Relaxed structures: Sr4O3F2

Films of Sr4O3F2 with (010) faces were cut to different thicknesses. Each has the bulk's composition, and bare surfaces. Indices refer to the conventional cell of the ordered crystal (C2/m). The in-plane lattice was held at the bulk's, and all atoms relaxed.

The (010) surface of Sr4O3F2 (C2/m), 3.6 Å film, relaxed in r2SCAN (VASP):
18
Lattice="10.4294 0.0048 0 -2.127 9.0394 0 0 0 14.8039" pbc="T T F"
F 8.568 2.353 6.349
F -0.265 6.691 6.349
Sr 0.66 1.793 6.565
Sr 6.416 3.636 6.608
Sr 1.887 5.408 6.608
Sr 7.642 7.251 6.565
O 4.151 4.522 6.83
O 2.8 0.938 7.057
O 5.502 8.106 7.057
O 1.351 3.584 7.747
O 6.951 5.46 7.747
O 0 0 7.974
Sr 8.165 0.891 8.196
Sr 3.491 2.729 8.239
Sr 4.811 6.315 8.239
Sr 0.137 8.153 8.196
F 6.013 2.174 8.455
F 2.289 6.87 8.455

The (010) surface of Sr4O3F2 (C2/m), 3.6 Å film, relaxed in PBEsol (Quantum ESPRESSO):
18
Lattice="10.3787 0.0007 0 -2.1202 8.944 0 0 0 14.8039" pbc="T T F"
F 8.519 2.341 6.368
F -0.26 6.604 6.368
Sr 0.658 1.784 6.564
Sr 6.375 3.602 6.635
Sr 1.883 5.343 6.635
Sr 7.601 7.161 6.564
O 4.129 4.472 6.865
O 2.768 0.938 7.048
O 5.49 8.007 7.048
O 1.361 3.534 7.756
O 6.897 5.41 7.756
O 0 0 7.939
Sr 8.133 0.871 8.169
Sr 3.472 2.689 8.24
Sr 4.787 6.256 8.24
Sr 0.126 8.074 8.169
F 5.989 2.132 8.436
F 2.269 6.813 8.436

The (010) surface of Sr4O3F2 (C2/m), 5.4 Å film, relaxed in r2SCAN (VASP):
27
Lattice="10.4294 0.0048 0 -2.127 9.0394 0 0 0 16.6078" pbc="T T F"
F 8.432 2.493 6.455
Sr 6.391 3.874 6.535
Sr 1.912 5.17 6.535
F -0.129 6.551 6.455
O 2.507 1.098 6.685
Sr 0.413 1.842 6.668
O 4.151 4.522 6.694
Sr 7.889 7.202 6.668
O 5.795 7.947 6.685
O 0 0 8.304
Sr 7.868 0.612 8.304
F 6.007 2.303 8.304
Sr 3.529 2.602 8.304
O 1.195 3.617 8.304
O 7.107 5.427 8.304
Sr 4.774 6.442 8.304
F 2.295 6.741 8.304
Sr 0.434 8.432 8.304
O 2.507 1.098 9.923
Sr 0.413 1.842 9.94
O 4.151 4.522 9.914
Sr 7.889 7.202 9.94
O 5.795 7.947 9.923
Sr 6.391 3.874 10.073
Sr 1.912 5.17 10.073
F 8.432 2.493 10.153
F -0.129 6.551 10.153

The (010) surface of Sr4O3F2 (C2/m), 5.4 Å film, relaxed in PBEsol (Quantum ESPRESSO):
27
Lattice="10.3787 0.0007 0 -2.1202 8.944 0 0 0 16.6078" pbc="T T F"
F 8.387 2.472 6.456
F -0.128 6.472 6.456
Sr 6.351 3.828 6.555
Sr 1.907 5.117 6.555
O 2.476 1.09 6.709
Sr 0.408 1.829 6.685
O 4.129 4.472 6.711
Sr 7.85 7.115 6.685
O 5.783 7.855 6.709
O 0 0 8.304
Sr 7.846 0.599 8.304
F 5.976 2.272 8.304
Sr 3.507 2.572 8.304
O 1.199 3.583 8.304
O 7.06 5.362 8.304
Sr 4.751 6.373 8.304
F 2.283 6.673 8.304
Sr 0.412 8.345 8.304
O 2.476 1.09 9.899
Sr 0.408 1.829 9.923
O 4.129 4.472 9.897
Sr 7.85 7.115 9.923
O 5.783 7.855 9.899
Sr 6.351 3.828 10.053
Sr 1.907 5.117 10.053
F 8.387 2.472 10.152
F -0.128 6.472 10.152

The (010) surface of Sr4O3F2 (C2/m), 7.2 Å film, relaxed in r2SCAN (VASP):
36
Lattice="10.4294 0.0048 0 -2.127 9.0394 0 0 0 18.4117" pbc="T T F"
F 8.421 2.43 6.429
F -0.119 6.614 6.429
Sr 6.427 3.857 6.54
Sr 1.876 5.187 6.54
O 2.578 1.156 6.739
Sr 0.423 1.863 6.733
O 4.151 4.522 6.735
Sr 7.879 7.181 6.733
O 5.725 7.888 6.739
O 0 0 8.21
Sr 7.863 0.629 8.187
Sr 3.56 2.68 8.225
O 1.235 3.62 8.195
O 7.068 5.424 8.195
Sr 4.743 6.364 8.225
Sr 0.439 8.415 8.187
F 6.021 2.306 8.293
F 2.281 6.738 8.293
F 8.56 2.221 10.118
F -0.257 6.824 10.118
O 2.917 0.902 10.216
Sr 0.591 1.842 10.187
Sr 6.717 3.897 10.225
O 4.151 4.522 10.202
Sr 1.585 5.147 10.225
Sr 7.711 7.202 10.187
O 5.386 8.142 10.216
O 0 0 11.677
Sr 3.728 2.659 11.679
O 1.574 3.366 11.673
O 6.729 5.678 11.673
Sr 4.574 6.385 11.679
Sr 8.154 0.67 11.871
Sr 0.149 8.374 11.871
F 6.159 2.097 11.983
F 2.143 6.947 11.983

The (010) surface of Sr4O3F2 (C2/m), 7.2 Å film, relaxed in PBEsol (Quantum ESPRESSO):
36
Lattice="10.3787 0.0007 0 -2.1202 8.944 0 0 0 18.4117" pbc="T T F"
F 8.378 2.407 6.451
F -0.12 6.538 6.451
Sr 6.389 3.808 6.569
Sr 1.87 5.137 6.569
O 2.548 1.144 6.775
Sr 0.422 1.851 6.758
O 4.129 4.472 6.763
Sr 7.836 7.094 6.758
O 5.711 7.8 6.775
O 0 0 8.208
Sr 7.842 0.624 8.194
Sr 3.538 2.648 8.229
O 1.242 3.588 8.2
O 7.016 5.357 8.2
Sr 4.72 6.297 8.229
Sr 0.417 8.321 8.194
F 5.984 2.265 8.287
F 2.274 6.679 8.287
F 8.524 2.208 10.124
F -0.265 6.737 10.124
O 2.887 0.884 10.211
Sr 0.591 1.824 10.182
Sr 6.666 3.849 10.218
O 4.129 4.472 10.204
Sr 1.592 5.096 10.218
Sr 7.667 7.12 10.182
O 5.372 8.06 10.211
O 0 0 11.649
O 1.581 3.328 11.637
O 6.677 5.617 11.637
Sr 3.707 2.622 11.654
Sr 4.552 6.323 11.654
Sr 8.119 0.665 11.843
Sr 0.139 8.28 11.843
F 6.13 2.066 11.961
F 2.129 6.879 11.961
